Computed properties of V4Ir6AlIn (I4/mmm)

This crystal was modelled from V2Ir3Al (P4/mmm) by replacing 50% of the Al by In in an ordered pattern.

Method
The geometry is from r2SCAN (our DFT code, 500 eV cutoff) under symmetry constraints. Values from the hybrid HSE06 (our DFT code) and PBEsol (our DFT code) follow a separate relaxation.

Computing times, on virtual CPUs of a shared AMD EPYC server
Method | k-points | One run
r2SCAN (our DFT code) | 8×8×8 | 1.7 min on 1 CPU
PBEsol (our DFT code) | 8×8×8 | 66 s on 1 CPU
SCAN (VASP) | 8×8×8 | not given
mBEEF (VASP) | 8×8×8 | not given
HSE06 (our DFT code) | 8×8×8 | 66 s on 16 CPUs
HISS (our DFT code) | 8×8×8 | 2.8 min on 16 CPUs
One run is the wall time to compute the 12-atom cell from scratch, at fixed geometry with those k-points, plus any analysis of its bands, orbitals and charges, which differs between methods.

A machine-learned potential finds that this structure, once disturbed, distorts and gains at least 5 meV per atom. HSE06 tends to make a metal's bands too wide and its moments too large, so a GGA is often nearer to measurement. The density of states is a broadened average over interpolated bands, and can be 20% or more from the value at the Fermi level itself.

Properties
Property | Method and value
Formation energy (eV/atom) | r2SCAN gives −0.535, HSE06 gives −0.577, PBEsol gives −0.473
Volume per atom (Å³) | r2SCAN gives 14.18, HSE06 gives 14.00, PBEsol gives 14.00
Bulk modulus (GPa) | PBEsol gives 266
Density of states within 0.4 eV of E_F (states/eV per atom) | r2SCAN gives 0.80, HSE06 gives 0.63, PBEsol gives 0.83

It has no band gap in r2SCAN, and the states at the Fermi level are mainly V d and Ir d. It has none in HSE06 or HISS either.

Stability
At 0 K, r2SCAN finds no imaginary vibration at the zone centre, though the machine-learned potential PET-OMat-S finds it unstable, with imaginary vibration in a supercell of 48 atoms (down to 83i cm⁻¹).

Structure
The crystal is tetragonal (I4/mmm). Its primitive cell in extended XYZ format, in Å:
12
Lattice="-2.8112 2.8112 0 -2.8112 -2.8112 0 2.8112 0 10.7642" pbc="T T T"
In 0 0 5.382
Al -2.811 0 5.382
V 0 0 1.783
V -2.811 0 1.774
V 0 0 8.981
V -2.811 0 8.99
Ir -1.406 -1.406 0
Ir -1.406 1.406 0
Ir -1.406 -1.406 3.466
Ir -1.406 1.406 3.466
Ir -1.406 -1.406 7.298
Ir -1.406 1.406 7.298